Relaxed structures: BaSr3Zr4O12

Biaxial strain was applied to BaSr3Zr4O12 in the (001) plane. Positive strain is tensile. The atoms and the rest of the lattice relaxed, so that the only stress is the imposed one.

BaSr3Zr4O12 (P-42m), relaxed in r2SCAN (VASP):
{"group": "P-42m", "cell": {"a": 5.819, "c": 8.387}, "sites": [["Ba", "1c", 0, 0, 0.5], ["O", "2e", 0, 0.5, 0], ["O", "2f", 0, 0.5, 0.5], ["O", "4n", 0.2013, 0.2013, 0.7595], ["O", "4n", 0.3018, 0.3018, 0.2518], ["Sr", "1a", 0, 0, 0], ["Sr", "1b", 0.5, 0.5, 0.5], ["Sr", "1d", 0.5, 0.5, 0], ["Zr", "4m", 0, 0.5, 0.2481]]}

BaSr3Zr4O12 (P-42m), -0.5% biaxial strain in the (001) plane, relaxed in r2SCAN (VASP):
{"group": "P-42m", "cell": {"a": 5.79, "c": 8.411}, "sites": [["Ba", "1c", 0, 0, 0.5], ["O", "2e", 0, 0.5, 0], ["O", "2f", 0, 0.5, 0.5], ["O", "4n", 0.1996, 0.1996, 0.7598], ["O", "4n", 0.3036, 0.3036, 0.252], ["Sr", "1a", 0, 0, 0], ["Sr", "1b", 0.5, 0.5, 0.5], ["Sr", "1d", 0.5, 0.5, 0], ["Zr", "4m", 0, 0.5, 0.2481]]}

BaSr3Zr4O12 (P-42m), -0.5% biaxial strain in the (001) plane, relaxed in PBEsol (Quantum ESPRESSO):
{"group": "P-42m", "cell": {"a": 5.75, "c": 8.374}, "sites": [["Ba", "1c", 0, 0, 0.5], ["O", "2e", 0, 0.5, 0], ["O", "2f", 0, 0.5, 0.5], ["O", "4n", 0.1965, 0.1965, 0.761], ["O", "4n", 0.307, 0.307, 0.2526], ["Sr", "1a", 0, 0, 0], ["Sr", "1b", 0.5, 0.5, 0.5], ["Sr", "1d", 0.5, 0.5, 0], ["Zr", "4m", 0, 0.5, 0.248]]}

BaSr3Zr4O12 (P-42m), +0.5% biaxial strain in the (001) plane, relaxed in r2SCAN (VASP):
{"group": "P-42m", "cell": {"a": 5.848, "c": 8.364}, "sites": [["Ba", "1c", 0, 0, 0.5], ["O", "2e", 0, 0.5, 0], ["O", "2f", 0, 0.5, 0.5], ["O", "4n", 0.203, 0.203, 0.7592], ["O", "4n", 0.3001, 0.3001, 0.2516], ["Sr", "1a", 0, 0, 0], ["Sr", "1b", 0.5, 0.5, 0.5], ["Sr", "1d", 0.5, 0.5, 0], ["Zr", "4m", 0, 0.5, 0.2481]]}

BaSr3Zr4O12 (P-42m), +0.5% biaxial strain in the (001) plane, relaxed in PBEsol (Quantum ESPRESSO):
{"group": "P-42m", "cell": {"a": 5.808, "c": 8.328}, "sites": [["Ba", "1c", 0, 0, 0.5], ["O", "2e", 0, 0.5, 0], ["O", "2f", 0, 0.5, 0.5], ["O", "4n", 0.2, 0.2, 0.7604], ["O", "4n", 0.3035, 0.3035, 0.2522], ["Sr", "1a", 0, 0, 0], ["Sr", "1b", 0.5, 0.5, 0.5], ["Sr", "1d", 0.5, 0.5, 0], ["Zr", "4m", 0, 0.5, 0.2481]]}

BaSr3Zr4O12 (P-42m), +1% biaxial strain in the (001) plane, relaxed in r2SCAN (VASP):
{"group": "P-42m", "cell": {"a": 5.877, "c": 8.342}, "sites": [["Ba", "1c", 0, 0, 0.5], ["O", "2e", 0, 0.5, 0], ["O", "2f", 0, 0.5, 0.5], ["O", "4n", 0.2048, 0.2048, 0.759], ["O", "4n", 0.2984, 0.2984, 0.2515], ["Sr", "1a", 0, 0, 0], ["Sr", "1b", 0.5, 0.5, 0.5], ["Sr", "1d", 0.5, 0.5, 0], ["Zr", "4m", 0, 0.5, 0.2482]]}

BaSr3Zr4O12 (P-42m), +1% biaxial strain in the (001) plane, relaxed in PBEsol (Quantum ESPRESSO):
{"group": "P-42m", "cell": {"a": 5.837, "c": 8.307}, "sites": [["Ba", "1c", 0, 0, 0.5], ["O", "2e", 0, 0.5, 0], ["O", "2f", 0, 0.5, 0.5], ["O", "4n", 0.2016, 0.2016, 0.7601], ["O", "4n", 0.3018, 0.3018, 0.252], ["Sr", "1a", 0, 0, 0], ["Sr", "1b", 0.5, 0.5, 0.5], ["Sr", "1d", 0.5, 0.5, 0], ["Zr", "4m", 0, 0.5, 0.2481]]}

BaSr3Zr4O12 (P-42m), +1% biaxial strain in the (001) plane, other dimensions held, relaxed in r2SCAN (VASP):
{"group": "P-42m", "cell": {"a": 5.877, "c": 8.387}, "sites": [["Ba", "1c", 0, 0, 0.5], ["O", "2e", 0, 0.5, 0], ["O", "2f", 0, 0.5, 0.5], ["O", "4n", 0.2049, 0.2049, 0.7589], ["O", "4n", 0.2981, 0.2981, 0.2514], ["Sr", "1a", 0, 0, 0], ["Sr", "1b", 0.5, 0.5, 0.5], ["Sr", "1d", 0.5, 0.5, 0], ["Zr", "4m", 0, 0.5, 0.2481]]}

BaSr3Zr4O12 (P-42m), +1% biaxial strain in the (001) plane, other dimensions held, relaxed in PBEsol (Quantum ESPRESSO):
{"group": "P-42m", "cell": {"a": 5.837, "c": 8.351}, "sites": [["Ba", "1c", 0, 0, 0.5], ["O", "2e", 0, 0.5, 0], ["O", "2f", 0, 0.5, 0.5], ["O", "4n", 0.2014, 0.2014, 0.7601], ["O", "4n", 0.3019, 0.3019, 0.2521], ["Sr", "1a", 0, 0, 0], ["Sr", "1b", 0.5, 0.5, 0.5], ["Sr", "1d", 0.5, 0.5, 0], ["Zr", "4m", 0, 0.5, 0.2481]]}
